Relaxed structures: Sn3STe2

In Sn3STe2, one Te atom in 8 was replaced by As or I. All runs used one cell of 24 atoms, in which the atoms and the lattice relaxed.

As substituting for Te in Sn3STe2 (P-3m1), 1 in 8, relaxed in PBEsol:
{"group": "P3m1", "cell": {"a": 8.52, "c": 10.599}, "sites": [["As", "1a", 0, 0, 0.3216], ["S", "1c", "2/3", "1/3", 0.0148], ["S", "3d", 0.1668, 0.3335, 0.0067], ["Sn", "1a", 0, 0, 0.8576], ["Sn", "1b", "1/3", "2/3", 0.1407], ["Sn", "1c", "2/3", "1/3", 0.5014], ["Sn", "3d", 0.006, 0.503, 0.8517], ["Sn", "3d", 0.1536, 0.3071, 0.4823], ["Sn", "3d", 0.3265, 0.1633, 0.1452], ["Te", "1b", "1/3", "2/3", 0.678], ["Te", "3d", 0.3317, 0.1659, 0.684], ["Te", "3d", 0.5002, 0.0003, 0.3255]]}

I substituting for Te in Sn3STe2 (P-3m1), 1 in 8, relaxed in PBEsol:
{"group": "P3m1", "cell": {"a": 8.73, "c": 10.497}, "sites": [["I", "1a", 0, 0, 0.3171], ["S", "1c", "2/3", "1/3", 0.9999], ["S", "3d", 0.1756, 0.3512, 0.9946], ["Sn", "1a", 0, 0, 0.8602], ["Sn", "1b", "1/3", "2/3", 0.1451], ["Sn", "1c", "2/3", "1/3", 0.4993], ["Sn", "3d", 0.0065, 0.5033, 0.8632], ["Sn", "3d", 0.1693, 0.3385, 0.5099], ["Sn", "3d", 0.3496, 0.1748, 0.1362], ["Te", "1b", "1/3", "2/3", 0.6779], ["Te", "3d", 0.3297, 0.1649, 0.6785], ["Te", "3d", 0.5024, 0.0048, 0.3177]]}
